Relaxed structures: Pd8SbSe2

Films of Pd8SbSe2 were cut with (100) or (110) faces. Each has the bulk's composition, and bare surfaces. Indices refer to the conventional cell of the ordered crystal (C2/m). The in-plane lattice was held at the bulk's, and all atoms relaxed.

The (110) surface of Pd8SbSe2 (C2/m), 7.7 Å film, relaxed in r2SCAN:
22
Lattice="6.2501 -0.0787 0 -2.3543 7.3724 0 0 0 20.4123" pbc="T T F"
Pd -0.888 7.204 6.455
Se 0.804 5.409 6.667
Pd 3.211 5.495 7.366
Pd -0.456 3.739 7.942
Pd 3.702 0.112 7.989
Pd 2.12 2.415 7.963
Sb -0.065 0.967 8.167
Pd -0.888 6.214 9.073
Se 3.412 4.034 9.283
Pd 4.645 2.011 9.95
Pd 1.076 4.121 10.234
Pd 2.777 6.568 10.178
Pd 1.563 1.306 10.462
Se 0.442 6.655 11.129
Pd 4.742 4.475 11.34
Sb 0.023 2.428 12.246
Pd 4.088 0.902 12.449
Pd 2.506 3.204 12.423
Pd -1.941 7.029 12.471
Pd 0.643 5.195 13.046
Se 3.05 5.28 13.745
Pd 4.741 3.485 13.957
